Relaxed structures: RbZn2BO3Br2

One point defect at a time was put into RbZn2BO3Br2: B vacancy; Br vacancy; Zn-on-Br antisite. The perfect cell has 36 atoms. Its lattice was held, and the atoms relaxed.

RbZn2BO3Br2 (R32), relaxed in HSE06:
{"group": "R32", "cell": {"a": 4.994, "c": 29.808}, "sites": [["B", "3b", 0, 0, 0.5], ["Br", "6c", 0, 0, 0.2715], ["O", "9e", 0, 0.275, 0.5], ["Rb", "3a", 0, 0, 0], ["Zn", "6c", 0, 0, 0.1903]]}

RbZn2BO3Br2 (R32), relaxed in PBEsol:
{"group": "R32", "cell": {"a": 4.989, "c": 28.946}, "sites": [["B", "3b", 0, 0, 0.5], ["Br", "6c", 0, 0, 0.273], ["O", "9e", 0, 0.2765, 0.5], ["Rb", "3a", 0, 0, 0], ["Zn", "6c", 0, 0, 0.1905]]}

A neutral B vacancy in RbZn2BO3Br2 (R32), 36-atom cell, spin-polarized, relaxed in HSE06:
35
Lattice="9.9876 0 0 4.9938 8.6495 0 -4.9938 -2.8832 9.9359" pbc="T T T"
Rb 12.433 4.429 0.177
Br 9.787 5.905 1.745
Br 2.485 1.432 1.837
Br 7.404 1.451 1.816
Br 4.991 5.904 1.907
Zn 7.493 1.443 4.22
Zn 9.927 5.728 4.165
Zn 2.516 1.407 4.252
Zn 5.011 5.757 4.296
O 1.851 5.7 4.438
O -0.682 1.631 4.928
B 0 2.83 4.927
O 9.284 4.009 4.891
O 1.874 -0.269 5.036
O 6.787 -0.227 4.955
O 4.316 1.674 4.954
O 1.369 2.821 4.962
B 5.007 2.861 4.962
O 6.38 2.865 4.971
O 4.324 4.045 4.962
O 6.86 5.991 4.965
B 7.537 7.182 4.999
O 8.916 7.172 4.996
O 4.123 7.014 5.479
Zn 2.497 4.307 5.625
Zn 4.994 -0.001 5.702
Zn 7.511 4.291 5.675
Zn 0.062 0.032 5.758
Br 2.382 4.404 8.014
Br 5.037 0.078 8.105
Br 7.503 4.329 8.09
Br -0.026 0.238 8.178
Rb -0.065 -2.786 9.754
Rb 4.952 -2.811 9.929
Rb 2.456 1.514 9.922

A neutral Br vacancy in RbZn2BO3Br2 (R32), 36-atom cell, spin-polarized, relaxed in HSE06:
{"group": "R3", "cell": {"a": 9.988, "c": 29.808}, "sites": [["B", "3a", 0, 0, 0.9997], ["B", "9b", 0.0004, 0.4999, 0.0004], ["Br", "3a", 0, 0, 0.7727], ["Br", "9b", 0.0036, 0.5027, 0.2288], ["Br", "9b", 0.0071, 0.5048, 0.7717], ["O", "9b", 0.002, 0.8634, 0.9996], ["O", "9b", 0.0294, 0.3348, 0.334], ["O", "9b", 0.0306, 0.8356, 0.3331], ["O", "9b", 0.1666, 0.696, 0.3341], ["Rb", "3a", 0, 0, 0.4969], ["Rb", "9b", 0.0002, 0.4991, 0.5016], ["Zn", "3a", 0, 0, 0.3025], ["Zn", "3a", 0, 0, 0.6908], ["Zn", "9b", 0.1659, 0.8325, 0.6439], ["Zn", "9b", 0.1679, 0.8311, 0.0229]]}

A neutral Br vacancy in RbZn2BO3Br2 (R32), 36-atom cell, spin-polarized, relaxed in PBEsol:
{"group": "R3", "cell": {"a": 9.977, "c": 28.946}, "sites": [["B", "3a", 0, 0, 0.999], ["B", "9b", 0.0002, 0.4997, 0.0005], ["Br", "3a", 0, 0, 0.7748], ["Br", "9b", 0.0071, 0.5049, 0.2271], ["Br", "9b", 0.0092, 0.5064, 0.7729], ["O", "9b", 0.0015, 0.8625, 0.9989], ["O", "9b", 0.0286, 0.3347, 0.3339], ["O", "9b", 0.0297, 0.8353, 0.333], ["O", "9b", 0.1668, 0.6953, 0.3345], ["Rb", "3a", 0, 0, 0.4954], ["Rb", "9b", 0.1655, 0.3339, 0.8358], ["Zn", "3a", 0, 0, 0.303], ["Zn", "3a", 0, 0, 0.6917], ["Zn", "9b", 0.0009, 0.5013, 0.3102], ["Zn", "9b", 0.1672, 0.8314, 0.0229]]}

A neutral Br vacancy in RbZn2BO3Br2 (R32), 36-atom cell, spin-polarized, relaxed in r2SCAN:
{"group": "R3", "cell": {"a": 9.971, "c": 29.465}, "sites": [["B", "3a", 0, 0, 0.999], ["B", "9b", 0.0006, 0.4998, 0.0006], ["Br", "3a", 0, 0, 0.7736], ["Br", "9b", 0.0074, 0.5045, 0.2285], ["Br", "9b", 0.0098, 0.5069, 0.7717], ["O", "9b", 0.0023, 0.8632, 0.9989], ["O", "9b", 0.0289, 0.3349, 0.3341], ["O", "9b", 0.0304, 0.8364, 0.333], ["O", "9b", 0.1665, 0.6958, 0.3347], ["Rb", "3a", 0, 0, 0.4951], ["Rb", "9b", 0.1655, 0.3335, 0.8361], ["Zn", "3a", 0, 0, 0.3019], ["Zn", "3a", 0, 0, 0.6913], ["Zn", "9b", 0.0006, 0.5012, 0.3107], ["Zn", "9b", 0.1675, 0.8308, 0.0226]]}

A neutral Zn-on-Br antisite in RbZn2BO3Br2 (R32), 36-atom cell, spin-polarized, relaxed in HSE06:
36
Lattice="9.9876 0 0 4.9938 8.6495 0 -4.9938 -2.8832 9.9359" pbc="T T T"
Rb 5.039 -0.008 0.026
Rb 9.962 0.079 0.104
Rb 7.434 4.175 0.453
Br 2.564 1.469 1.76
Br 4.869 5.841 1.823
Br 10.043 5.774 1.81
Br 7.454 1.237 1.96
Zn 2.51 1.469 4.193
Zn 4.951 5.793 4.244
Zn 10.016 5.774 4.235
Zn 7.481 1.421 4.381
O 1.357 2.914 4.788
O 4.296 4.065 4.848
O 1.822 -0.231 4.906
O 4.317 1.69 4.92
B 4.991 2.89 4.913
B 9.982 2.897 4.891
O 9.28 4.08 4.891
O 6.788 6.04 4.905
O 11.819 6.031 4.91
B 7.489 7.221 4.915
O 8.863 7.204 4.942
B -2.495 -1.43 5.012
O -1.119 -1.413 5.013
O -0.685 1.706 4.999
O 6.365 2.897 4.975
O 6.801 -0.246 5.117
Zn 7.489 4.361 5.622
Zn 0.039 0.019 5.675
Zn 4.948 0.004 5.694
Zn 2.493 4.31 5.682
Br 0.117 0.031 8.106
Br 4.823 0.074 8.123
Br 7.543 4.394 8.051
Zn 2.446 4.041 8.152
Rb 7.483 1.455 9.822

A neutral Zn-on-Br antisite in RbZn2BO3Br2 (R32), 36-atom cell, spin-polarized, relaxed in PBEsol:
36
Lattice="9.9774 0 0 4.9887 8.6407 0 -4.9887 -2.8802 9.6486" pbc="T T T"
Rb 7.445 4.115 0.958
Br 2.508 1.391 1.619
Br 4.818 5.973 1.748
Br 7.494 0.952 1.824
Br 10.097 5.935 1.761
Zn 2.493 1.473 4.038
Zn 4.921 5.834 4.14
Zn 7.471 1.375 4.192
Zn 10.042 5.809 4.154
O 1.362 2.936 4.606
O 6.371 2.911 4.644
O 4.314 1.694 4.702
B 4.985 2.902 4.678
B 9.969 2.907 4.693
O 4.285 4.084 4.686
O 9.259 4.095 4.667
O 6.777 6.043 4.736
B 2.493 -1.41 4.788
O 1.816 -0.208 4.775
O 9.285 1.711 4.806
O 3.872 -1.431 4.86
O 1.824 6.025 4.935
B -2.493 -1.416 4.998
O -1.11 -1.4 5
O 6.79 -0.222 5.068
Zn 7.47 4.344 5.381
Zn 0.048 0.069 5.557
Zn 4.923 0.05 5.567
Zn 2.508 4.272 5.603
Br 7.475 4.305 7.776
Br 0.235 0.242 7.95
Zn 2.533 3.474 7.931
Br 4.684 0.272 7.952
Rb 10.004 5.809 9.433
Rb 4.976 5.794 9.46
Rb 7.459 1.456 9.592

A neutral Zn-on-Br antisite in RbZn2BO3Br2 (R32), 36-atom cell, spin-polarized, relaxed in r2SCAN:
36
Lattice="9.9714 0 0 4.9857 8.6355 0 -4.9857 -2.8785 9.8217" pbc="T T T"
Rb 7.447 4.127 0.92
Br 2.51 1.405 1.69
Br 4.78 5.944 1.823
Br 10.13 5.919 1.825
Br 7.488 0.963 1.902
Zn 2.493 1.478 4.12
Zn 4.909 5.824 4.226
Zn 10.042 5.801 4.23
Zn 7.467 1.377 4.285
O 1.36 2.937 4.701
O 6.36 2.909 4.74
O 9.255 4.091 4.75
O 4.311 1.694 4.8
B 4.979 2.899 4.777
B 9.964 2.908 4.782
O 4.279 4.077 4.789
O 6.772 6.043 4.808
B 2.491 -1.411 4.86
O 3.866 -1.434 4.928
O 1.819 -0.21 4.853
O 9.283 1.715 4.9
O 1.831 6.021 5.012
B -2.49 -1.416 5.081
O -1.111 -1.396 5.084
O 6.786 -0.227 5.153
Zn 7.465 4.347 5.461
Zn 0.054 0.068 5.642
Zn 4.916 0.041 5.651
Zn 2.502 4.27 5.71
Br 7.474 4.31 7.871
Br 0.248 0.224 8.052
Br 4.682 0.231 8.056
Zn 2.507 3.565 8.064
Rb 9.991 5.791 9.64
Rb 7.458 1.446 9.725
Rb 4.98 5.784 9.652
